Relaxed structures: Hf3TiO8

In Hf3TiO8, every Ti atom was replaced by Ge, Nb or Sn. Each began in the structure of Hf3TiO8, and the atoms and the lattice relaxed within its symmetry.

Hf3GeO8 (Cmmm), unstable to distortion according to a learned potential, relaxed in PBE (GPAW):
{"group": "Cmmm", "cell": {"a": 7.156, "b": 10.084, "c": 3.546}, "sites": [["Ge", "2c", 0, 0.5, 0.5], ["Hf", "2d", 0, 0, 0.5], ["Hf", "4e", 0.25, 0.25, 0], ["O", "4i", 0, 0.1269, 0], ["O", "4i", 0, 0.3808, 0], ["O", "8q", 0.2424, 0.3773, 0.5]]}

Hf3NbO8 (Cmmm), unstable to distortion according to a learned potential, relaxed in PBE (GPAW):
{"group": "Cmmm", "cell": {"a": 7.184, "b": 10.129, "c": 3.585}, "sites": [["Hf", "2d", 0, 0, 0.5], ["Hf", "4e", 0.25, 0.25, 0], ["Nb", "2c", 0, 0.5, 0.5], ["O", "4i", 0, 0.1259, 0], ["O", "4i", 0, 0.378, 0], ["O", "8q", 0.2478, 0.3757, 0.5]]}

Hf3SnO8 (Cmmm), unstable to distortion according to a learned potential, relaxed in PBE (GPAW):
{"group": "Cmmm", "cell": {"a": 7.264, "b": 10.21, "c": 3.588}, "sites": [["Hf", "2d", 0, 0, 0.5], ["Hf", "4e", 0.25, 0.25, 0], ["O", "4i", 0, 0.126, 0], ["O", "4i", 0, 0.375, 0], ["O", "8q", 0.2499, 0.1248, 0.5], ["Sn", "2c", 0, 0.5, 0.5]]}
